Tetragonal Ti2HF from first principles

The starting structure is that of TiH (P4_2/mmc), with half of the H replaced by F in one ordered arrangement.

Method
Structure relaxed by PBE in the program Quantum ESPRESSO. Also run on that structure: r2SCAN (VASP). Relaxed separately: the machine-learned potential MACE-MPA-0 and PBEsol (GPAW).

Computing times, on virtual CPUs of a shared server
Method | k-points | One run
PBE (Quantum ESPRESSO) | 12×12×7 | 69 s on 1 CPU
PBEsol (GPAW) | 12×12×7 | not given
r2SCAN (VASP) | 12×12×7 | not given
MACE-MPA-0 | n/a | under 1 s on 1 CPU
One run is the wall time to compute the 4-atom cell from scratch, at fixed geometry with those k-points, plus any analysis of its bands, orbitals and charges, which differs between methods.

A machine-learned potential finds that this structure, once disturbed, distorts and gains at least 34 meV per atom. The density of states is a broadened average over interpolated bands, and can be 20% or more from the value at the Fermi level itself. The Fermi velocity is from interpolated bands, which at times puts it 10 to 20% too low.

Structure
The crystal is tetragonal (P-4m2). Its primitive cell in JSON:
{"lattice_angstrom": [[2.9383, 0.0, 0.0], [0.0, 2.9383, 0.0], [0.0, 0.0, 5.3279]], "species": ["H", "F", "Ti", "Ti"], "fractional": [[0.0, 0.0, 0.5], [0.0, 0.0, 0.0], [0.5, 0.0, 0.2967], [0.0, 0.5, 0.7033]]}

Stability
At 0 K, MACE-MPA-0 finds it unstable, with imaginary vibration in a supercell of 32 atoms (down to 62i cm⁻¹).

Properties
Property | PBE | MACE-MPA-0 | r2SCAN | PBEsol
Formation energy (eV/atom) | −1.091 | n/a | n/a | −1.135
Volume per atom (Å³) | 11.50 | 11.45 | n/a | 11.02
Bulk modulus (GPa) | n/a | 131 | n/a | n/a
Density of states at E_F (states/eV per atom) | 0.54 | n/a | 0.48 | 0.49
Mean Fermi velocity (10⁵ m/s) | 2.1 | n/a | 2.2 | 2.3

It has no band gap in PBE, and the states at the Fermi level are mainly Ti d.